Relaxed structures: Cs3Ag2Cl2Br3

In Cs3Ag2Cl2Br3, a fraction x of the Ag atoms was replaced by Au. Every composition used one cell of 10 atoms with 2 of these sites, and the atoms and the lattice relaxed.

Cs3Ag2Cl2Br3 (I4/mmm), relaxed in PBEsol (our DFT code):
{"group": "I4/mmm", "cell": {"a": 5.058, "c": 27.76}, "sites": [["Ag", "4e", 0, 0, 0.2182], ["Br", "2b", 0, 0, 0.5], ["Br", "4e", 0, 0, 0.1246], ["Cl", "4d", 0, 0.5, 0.25], ["Cs", "2a", 0, 0, 0], ["Cs", "4e", 0, 0, 0.3572]]}

Cs3Ag2Cl2Br3 (I4/mmm), relaxed in LDA (VASP):
{"group": "I4/mmm", "cell": {"a": 4.954, "c": 27.148}, "sites": [["Ag", "4e", 0, 0, 0.2176], ["Br", "2b", 0, 0, 0.5], ["Br", "4e", 0, 0, 0.1235], ["Cl", "4d", 0, 0.5, 0.25], ["Cs", "2a", 0, 0, 0], ["Cs", "4e", 0, 0, 0.3566]]}

Cs3Ag2Cl2Br3 (I4/mmm), relaxed in r2SCAN+D4 (our DFT code):
{"group": "I4/mmm", "cell": {"a": 5.136, "c": 27.954}, "sites": [["Ag", "4e", 0, 0, 0.2192], ["Br", "2b", 0, 0, 0.5], ["Br", "4e", 0, 0, 0.1248], ["Cl", "4d", 0, 0.5, 0.25], ["Cs", "2a", 0, 0, 0], ["Cs", "4e", 0, 0, 0.3576]]}

Cs3Ag2Cl2Br3 (I4/mmm), relaxed in rMS-RPBEl (VASP):
{"group": "I4/mmm", "cell": {"a": 5.33, "c": 29.435}, "sites": [["Ag", "4e", 0, 0, 0.2193], ["Br", "2b", 0, 0, 0.5], ["Br", "4e", 0, 0, 0.1282], ["Cl", "4d", 0, 0.5, 0.25], ["Cs", "2a", 0, 0, 0], ["Cs", "4e", 0, 0, 0.3579]]}

Cs3Ag2Cl2Br3 (I4/mmm), relaxed in HSE06 (VASP):
{"group": "I4/mmm", "cell": {"a": 5.191, "c": 28.394}, "sites": [["Ag", "4e", 0, 0, 0.2188], ["Br", "2b", 0, 0, 0.5], ["Br", "4e", 0, 0, 0.125], ["Cl", "4d", 0, 0.5, 0.25], ["Cs", "2a", 0, 0, 0], ["Cs", "4e", 0, 0, 0.3605]]}

Cs3Ag2Cl2Br3 (I4/mmm), relaxed in optB88-vdW (CP2K):
{"group": "I4/mmm", "cell": {"a": 5.152, "c": 28.089}, "sites": [["Ag", "4e", 0, 0, 0.2182], ["Br", "2b", 0, 0, 0.5], ["Br", "4e", 0, 0, 0.1236], ["Cl", "4d", 0, 0.5, 0.25], ["Cs", "2a", 0, 0, 0], ["Cs", "4e", 0, 0, 0.3582]]}

Cs3AgAuCl2Br3 (I4mm), unstable to distortion according to a learned potential, relaxed in PBEsol (our DFT code):
{"group": "I4mm", "cell": {"a": 5.014, "c": 28.291}, "sites": [["Ag", "2a", 0, 0, 0.2168], ["Au", "2a", 0, 0, 0.7886], ["Br", "2a", 0, 0, 0.1248], ["Br", "2a", 0, 0, 0.4863], ["Br", "2a", 0, 0, 0.8771], ["Cl", "4b", 0, 0.5, 0.2493], ["Cs", "2a", 0, 0, 0.355], ["Cs", "2a", 0, 0, 0.6528], ["Cs", "2a", 0, 0, 0.9999]]}

Cs3AgAuCl2Br3 (I4mm), unstable to distortion according to a learned potential, relaxed in LDA (VASP):
{"group": "I4mm", "cell": {"a": 4.908, "c": 27.687}, "sites": [["Ag", "2a", 0, 0, 0.2161], ["Au", "2a", 0, 0, 0.7895], ["Br", "2a", 0, 0, 0.1235], ["Br", "2a", 0, 0, 0.4859], ["Br", "2a", 0, 0, 0.8791], ["Cl", "4b", 0, 0.5, 0.2493], ["Cs", "2a", 0, 0, 0.0003], ["Cs", "2a", 0, 0, 0.3546], ["Cs", "2a", 0, 0, 0.6524]]}

Cs3AgAuCl2Br3 (I4mm), unstable to distortion according to a learned potential, relaxed in r2SCAN+D4 (our DFT code):
{"group": "I4mm", "cell": {"a": 5.09, "c": 28.429}, "sites": [["Ag", "2a", 0, 0, 0.2175], ["Au", "2a", 0, 0, 0.7892], ["Br", "2a", 0, 0, 0.1245], ["Br", "2a", 0, 0, 0.4885], ["Br", "2a", 0, 0, 0.8776], ["Cl", "4b", 0, 0.5, 0.2487], ["Cs", "2a", 0, 0, 0.0005], ["Cs", "2a", 0, 0, 0.3542], ["Cs", "2a", 0, 0, 0.6505]]}

Cs3AgAuCl2Br3 (I4mm), unstable to distortion according to a learned potential, relaxed in rMS-RPBEl (VASP):
{"group": "I4mm", "cell": {"a": 5.289, "c": 29.948}, "sites": [["Ag", "2a", 0, 0, 0.2175], ["Au", "2a", 0, 0, 0.7889], ["Br", "2a", 0, 0, 0.1281], ["Br", "2a", 0, 0, 0.4895], ["Br", "2a", 0, 0, 0.8723], ["Cl", "4b", 0, 0.5, 0.2486], ["Cs", "2a", 0, 0, 0.0011], ["Cs", "2a", 0, 0, 0.3529], ["Cs", "2a", 0, 0, 0.6527]]}

Cs3AgAuCl2Br3 (I4mm), unstable to distortion according to a learned potential, relaxed in HSE06 (VASP):
{"group": "I4mm", "cell": {"a": 5.158, "c": 28.692}, "sites": [["Ag", "2a", 0, 0, 0.2176], ["Au", "2a", 0, 0, 0.7873], ["Br", "2a", 0, 0, 0.1247], ["Br", "2a", 0, 0, 0.4917], ["Br", "2a", 0, 0, 0.8757], ["Cl", "4b", 0, 0.5, 0.2487], ["Cs", "2a", 0, 0, 0.0003], ["Cs", "2a", 0, 0, 0.3578], ["Cs", "2a", 0, 0, 0.6474]]}

Cs3AgAuCl2Br3 (I4mm), unstable to distortion according to a learned potential, relaxed in optB88-vdW (CP2K):
{"group": "I4mm", "cell": {"a": 5.121, "c": 28.34}, "sites": [["Ag", "2a", 0, 0, 0.2169], ["Au", "2a", 0, 0, 0.7876], ["Br", "2a", 0, 0, 0.1231], ["Br", "2a", 0, 0, 0.4951], ["Br", "2a", 0, 0, 0.8783], ["Cl", "4b", 0, 0.5, 0.2488], ["Cs", "2a", 0, 0, 0.0007], ["Cs", "2a", 0, 0, 0.3549], ["Cs", "2a", 0, 0, 0.6459]]}

Cs3Au2Cl2Br3 (I4/mmm), unstable to distortion according to a learned potential, relaxed in PBEsol (our DFT code):
{"group": "I4/mmm", "cell": {"a": 4.994, "c": 28.346}, "sites": [["Au", "4e", 0, 0, 0.2114], ["Br", "2b", 0, 0, 0.5], ["Br", "4e", 0, 0, 0.1227], ["Cl", "4d", 0, 0.5, 0.25], ["Cs", "2a", 0, 0, 0], ["Cs", "4e", 0, 0, 0.3495]]}

Cs3Au2Cl2Br3 (I4/mmm), unstable to distortion according to a learned potential, relaxed in r2SCAN+D4 (our DFT code):
{"group": "I4/mmm", "cell": {"a": 5.063, "c": 28.588}, "sites": [["Au", "4e", 0, 0, 0.2105], ["Br", "2b", 0, 0, 0.5], ["Br", "4e", 0, 0, 0.1221], ["Cl", "4d", 0, 0.5, 0.25], ["Cs", "2a", 0, 0, 0], ["Cs", "4e", 0, 0, 0.3494]]}

Cs3Au2Cl2Br3 (I4/mmm), unstable to distortion according to a learned potential, relaxed in rMS-RPBEl (VASP):
{"group": "I4/mmm", "cell": {"a": 5.252, "c": 30.736}, "sites": [["Au", "4e", 0, 0, 0.2102], ["Br", "2b", 0, 0, 0.5], ["Br", "4e", 0, 0, 0.129], ["Cl", "4d", 0, 0.5, 0.25], ["Cs", "2a", 0, 0, 0], ["Cs", "4e", 0, 0, 0.3424]]}

Cs3Au2Cl2Br3 (I4/mmm), unstable to distortion according to a learned potential, relaxed in HSE06 (VASP):
{"group": "I4/mmm", "cell": {"a": 5.128, "c": 28.846}, "sites": [["Au", "4e", 0, 0, 0.2119], ["Br", "2b", 0, 0, 0.5], ["Br", "4e", 0, 0, 0.1237], ["Cl", "4d", 0, 0.5, 0.25], ["Cs", "2a", 0, 0, 0], ["Cs", "4e", 0, 0, 0.3518]]}

Cs3Au2Cl2Br3 (I4/mmm), unstable to distortion according to a learned potential, relaxed in optB88-vdW (CP2K):
{"group": "I4/mmm", "cell": {"a": 5.087, "c": 28.607}, "sites": [["Au", "4e", 0, 0, 0.2111], ["Br", "2b", 0, 0, 0.5], ["Br", "4e", 0, 0, 0.1212], ["Cl", "4d", 0, 0.5, 0.25], ["Cs", "2a", 0, 0, 0], ["Cs", "4e", 0, 0, 0.3514]]}
